Crystal record: WTi4 (C2/m)

This crystal was derived from WMo4 (C2/m) by replacing Mo by Ti.

We optimised the atoms and lattice with plane-wave r2SCAN in VASP, keeping the symmetry. We then ran RPA@r2SCAN (VASP) on the result. For comparison we relaxed it with PBEsol (VASP) and the machine-learned potential MACE-MPA-0.

Computing times, on virtual CPUs of a shared Intel Xeon server
Method | k-points | One run
r2SCAN (VASP) | 9×9×15 | not given
r2SCAN (GPAW) | 9×9×15 | 10 min on 8 CPUs
PBEsol (VASP) | 9×9×15 | not given
RPA@r2SCAN (VASP) | n/a | not given
MACE-MPA-0 | n/a | under 1 s on 1 CPU
One run is the wall time to compute the 5-atom cell from scratch, at fixed geometry with those k-points, plus any analysis of its bands, orbitals and charges, which differs between methods. The RPA's time for a cell covers about twenty starts of its program, on the primitive cell and several k-meshes, which count as one run.

The RPA's numerical error is about 5 meV per atom in a crystal with a clear gap and 15 in one without, or at times three times that, so it doesn't resolve smaller differences. The density of states is a broadened average over interpolated bands, and can be 20% or more from the value at the Fermi level itself.

Property | r2SCAN | PBEsol | RPA@r2SCAN | MACE-MPA-0
Formation energy (eV/atom) | 0.024 | 0.008 | 0.056 | 0.010
Volume per atom (Å³) | 16.78 | 16.18 | n/a | 16.66
Bulk modulus (GPa) | n/a | 135 | n/a | 145
Density of states at E_F (states/eV per atom) | 1.35 | 1.42 | n/a | n/a
Shear modulus (GPa) | n/a | 50 | n/a | 50
Debye temperature from elasticity (K) | n/a | 336 | n/a | 340

It has no band gap in r2SCAN, and the states at the Fermi level are mainly Ti d.

At 0 K, PBEsol finds no imaginary vibration at the zone centre. In r2SCAN it is unstable against its elements.

data_WTi4
_symmetry_space_group_name_H-M 'C2/m'
_symmetry_Int_Tables_number 12
_cell_length_a 13.324
_cell_length_b 4.517
_cell_length_c 2.842
_cell_angle_alpha 90
_cell_angle_beta 101.13
_cell_angle_gamma 90
loop_
_atom_site_label
_atom_site_fract_x
_atom_site_fract_y
_atom_site_fract_z
Ti1 0.8086 0 0.0841
Ti2 0.5996 0 0.3789
W1 0 0 0